SnZr2S2Se4 (C2)

This crystal was derived from SnPt2S2Se4 (C2; itself made from PtSe2 by substitution) by replacing Pt by Zr.

Structure relaxed by r2SCAN+D3(BJ) in our DFT code. Relaxed separately: the hybrid HSE06+D3(BJ) (our DFT code) and rVV10 (our DFT code).

Computing times, on virtual CPUs of a shared AMD EPYC server
Method | k-points | One run
r2SCAN+D3(BJ) (our DFT code) | 6×6×6 | 2.1 min on 1 CPU
rVV10 (our DFT code) | 6×6×6 | 1.7 min on 1 CPU
r2SCAN+rVV10 (our DFT code) | 6×6×6 | 89 s on 1 CPU
mTASK (VASP) | 6×6×6 | not given
HSE06+D3(BJ) (our DFT code) | 6×6×6 | 82 s on 8 CPUs
One run is the wall time to compute the 9-atom cell from scratch, at fixed geometry with those k-points, plus any analysis of its bands, orbitals and charges, which differs between methods.

The formation energy's elemental references include the S8 molecule. HSE06+D3(BJ) (our DFT code): In tests on layered crystals, this functional made a layer's own lattice about 1% too small, and put the layers about 3% too close.

Band gap (eV): r2SCAN+D3(BJ) gives 0.30, HSE06+D3(BJ) gives 0.43, rVV10 gives 0.00
Formation energy (eV/atom): r2SCAN+D3(BJ) gives −1.222, HSE06+D3(BJ) gives −1.200, rVV10 gives −1.027
Volume per atom (Å³): r2SCAN+D3(BJ) gives 25.27, HSE06+D3(BJ) gives 23.61, rVV10 gives 25.74
Harmonic-mean electron mass (m_e): r2SCAN+D3(BJ) gives 0.460, HSE06+D3(BJ) gives 0.385
Harmonic-mean hole mass (m_e): r2SCAN+D3(BJ) gives 0.63, HSE06+D3(BJ) gives 0.44

In r2SCAN+D3(BJ) the gap is indirect; the valence edge is mainly Se p; the conduction edge is mainly Zr d, Sn s and Se p. mTASK in the program VASP disagrees on the band gap, giving 0.81 eV.

At 0 K, r2SCAN+D3(BJ) finds no imaginary vibration at the zone centre.

The crystal is monoclinic (C2). Its primitive cell in fractional coordinates:
a, b, c = 6.531, 6.531, 6.176 Å; α, β, γ = 89.98°, 89.98°, 120.33°
S 0.0018 0.3385 0.23
S 0.6615 0.9982 0.77
Se 0.334 0.3333 0.743
Se 0.9991 0.6661 0.7419
Se 0.6667 0.666 0.257
Se 0.3339 0.0009 0.2581
Sn 0.9984 0.0016 0
Zr 0.6721 0.3279 0
Zr 0.3325 0.6675 0